Crystal record: CoCu (Pmmn)

The starting structure is that of Cu (Fm-3m), with 1/2 of the Cu replaced by Co in one ordered arrangement.

How was it computed?
The geometry is from PBEsol (Quantum ESPRESSO, 45 Ry cutoff) under symmetry constraints. Values from the machine-learned potential PET-OMat-S follow a separate relaxation.

Computing times, on virtual CPUs of a shared server
Method | k-points | One run
PBEsol (Quantum ESPRESSO) | 14×10×7 | 2.1 min on 8 CPUs
PET-OMat-S | n/a | under 1 s on 1 CPU
One run is the wall time to compute the 4-atom cell from scratch, at fixed geometry with those k-points, plus any analysis of its bands, orbitals and charges, which differs between methods.

The density of states is a broadened average over interpolated bands, and can be 20% or more from the value at the Fermi level itself. The Fermi velocity is from interpolated bands, which at times puts it 10 to 20% too low. Bulk CoCu was computed with parallel spins. At its relaxed geometry under PBEsol, the lower of two antiparallel starts ends about 25 meV per magnetic atom higher, and no other order was tried.

Where are the atoms?
The crystal is orthorhombic (Pmmn). Its primitive cell in POSCAR format:
CoCu
1.0
2.4814 0 0
0 3.4891 0
0 0 5.0079
Co Cu
2 2
Direct
0 0 0.3904
0.5 0.5 0.6096
0 0 0.8777
0.5 0.5 0.1223

What does the calculation predict?
Property | PBEsol | PET-OMat-S
Formation energy (eV/atom) | 0.118 | 0.110
Spin moment per atom (μB) | 0.78 | n/a
Volume per atom (Å³) | 10.84 | 11.33
Bulk modulus (GPa) | n/a | 166
Density of states at E_F (states/eV per atom) | 0.85 | n/a
Highest phonon at Γ (cm⁻¹) | n/a | 266
Mean Fermi velocity (10⁵ m/s) | 3.3 | n/a

It has no band gap in PBEsol, and the states at the Fermi level are mainly Co d.

What is known of its stability?
At 0 K, PBEsol in the program GPAW finds no imaginary vibration at the zone centre. In PBEsol it is unstable against its elements.